Crystal record: Sc2PbTe4 (Pnma)

This crystal was modelled from Sc2PbS4 (Pnma) by replacing S by Te.

How was it computed?
PBE: plane-wave DFT (VASP), gave the structure
r2SCANh: hybrid DFT (VASP), at the PBE geometry
PET-OMAD-S: machine-learned potential, relaxed for itself

Computing times, on virtual CPUs of a shared server
Method | k-points | One run
PBE (VASP) | 2×5×2 | 6.2 min on 8 CPUs
r2SCAN (VASP) | 2×5×2 | 6.1 min on 16 CPUs
r2SCANh (VASP) | 1×3×1 | 6.3 min on 6 CPUs
PET-OMAD-S | n/a | under 1 s on 1 CPU
One run is the wall time to compute the 28-atom cell from scratch, at fixed geometry with those k-points, plus any analysis of its bands, orbitals and charges, which differs between methods.

The r2SCANh k-mesh misses a band edge, which was reached by a step of 0.23 eV along the PBE bands. Spin-orbit coupling is left out of the properties listed below, though the crystal holds Pb and Te.

Where are the atoms?
{"space_group": "Pnma (No. 62)", "abc_angstrom": [13.461, 4.218, 15.366], "angles": [90, 90, 90], "sites": [["Te", "4c", 0.0921, 0.75, 0.0714], ["Te", "4c", 0.0377, 0.25, 0.2874], ["Te", "4c", 0.1244, 0.25, 0.5397], ["Te", "4c", 0.2036, 0.25, 0.8447], ["Sc", "4c", 0.4469, 0.25, 0.3846], ["Sc", "4c", 0.0852, 0.75, 0.4139], ["Pb", "4c", 0.2412, 0.25, 0.1848]]}

What does the calculation predict?
Band gap (eV): PBE gives 0.60, r2SCANh gives 1.41
Formation energy (eV/atom): PBE gives −0.965, PET-OMAD-S gives −0.956
Volume per atom (Å³): PBE gives 31.16, PET-OMAD-S gives 29.45
Bulk modulus (GPa): PET-OMAD-S gives 42

In PBE the gap is indirect; the valence edge is mainly Te p; the conduction edge is mainly Sc d. PBEsol in the program GPAW has no result, as it didn't converge within the allowed steps.

What is known of its stability?
At 0 K, PET-OMAD-S finds no imaginary vibration in a supercell of 56 atoms.